Relaxed structures: CsKCd2As2

In CsKCd2As2, every K atom was replaced by Na or Rb. Each began in the structure of CsKCd2As2, and the atoms and the lattice relaxed within its symmetry.

CsKCd2As2 (P-3m1), relaxed in PBEsol (VASP):
{"group": "P-3m1", "cell": {"a": 4.528, "c": 10.695}, "sites": [["As", "2d", "1/3", "2/3", 0.7348], ["Cd", "2d", "1/3", "2/3", 0.2706], ["Cs", "1a", 0, 0, 0], ["K", "1b", 0, 0, 0.5]]}

CsKCd2As2 (P-3m1), relaxed in r2SCAN (VASP):
{"group": "P-3m1", "cell": {"a": 4.56, "c": 10.814}, "sites": [["As", "2d", "1/3", "2/3", 0.7321], ["Cd", "2d", "1/3", "2/3", 0.2725], ["Cs", "1a", 0, 0, 0], ["K", "1b", 0, 0, 0.5]]}

CsNaCd2As2 (P-3m1), relaxed in PBEsol (VASP):
{"group": "P-3m1", "cell": {"a": 4.61, "c": 8.883}, "sites": [["As", "2d", "1/3", "2/3", 0.7055], ["Cd", "2d", "1/3", "2/3", 0.3464], ["Cs", "1a", 0, 0, 0], ["Na", "1b", 0, 0, 0.5]]}

CsNaCd2As2 (P-3m1), relaxed in r2SCAN (VASP):
{"group": "P-3m1", "cell": {"a": 4.611, "c": 9.197}, "sites": [["As", "2d", "1/3", "2/3", 0.7033], ["Cd", "2d", "1/3", "2/3", 0.3398], ["Cs", "1a", 0, 0, 0], ["Na", "1b", 0, 0, 0.5]]}

CsRbCd2As2 (P-3m1), relaxed in HSE06 (VASP):
{"group": "P-3m1", "cell": {"a": 4.574, "c": 11.303}, "sites": [["As", "2d", "1/3", "2/3", 0.7416], ["Cd", "2d", "1/3", "2/3", 0.26], ["Cs", "1a", 0, 0, 0], ["Rb", "1b", 0, 0, 0.5]]}

CsRbCd2As2 (P-3m1), relaxed in PBEsol (VASP):
{"group": "P-3m1", "cell": {"a": 4.536, "c": 11.051}, "sites": [["As", "2d", "1/3", "2/3", 0.7422], ["Cd", "2d", "1/3", "2/3", 0.2603], ["Cs", "1a", 0, 0, 0], ["Rb", "1b", 0, 0, 0.5]]}

CsRbCd2As2 (P-3m1), held on the lattice of CsKCd2As2, relaxed in HSE06 (VASP):
{"group": "P-3m1", "cell": {"a": 4.563, "c": 10.937}, "sites": [["As", "2d", "1/3", "2/3", 0.741], ["Cd", "2d", "1/3", "2/3", 0.2612], ["Cs", "1a", 0, 0, 0], ["Rb", "1b", 0, 0, 0.5]]}

CsRbCd2As2 (P-3m1), held on the lattice of CsKCd2As2, relaxed in PBEsol (VASP):
{"group": "P-3m1", "cell": {"a": 4.528, "c": 10.695}, "sites": [["As", "2d", "1/3", "2/3", 0.7415], ["Cd", "2d", "1/3", "2/3", 0.2609], ["Cs", "1a", 0, 0, 0], ["Rb", "1b", 0, 0, 0.5]]}

CsRbCd2As2 (P-3m1), held on the lattice of CsKCd2As2, relaxed in r2SCAN (VASP):
{"group": "P-3m1", "cell": {"a": 4.56, "c": 10.814}, "sites": [["As", "2d", "1/3", "2/3", 0.7398], ["Cd", "2d", "1/3", "2/3", 0.2622], ["Cs", "1a", 0, 0, 0], ["Rb", "1b", 0, 0, 0.5]]}
